Relaxed structures: InGaPSb

In InGaPSb, every Ga atom was replaced by B or Al. Each began in the structure of InGaPSb, and the atoms and the lattice relaxed within its symmetry.

InAlPSb (P3m1), held on the lattice of InGaPSb, relaxed in PBEsol (VASP):
{"group": "P3m1", "cell": {"a": 4.199, "c": 7.069}, "sites": [["Al", "1c", "2/3", "1/3", 0.9767], ["In", "1a", 0, 0, 0.5282], ["P", "1a", 0, 0, 0.8892], ["Sb", "1c", "2/3", "1/3", 0.3539]]}
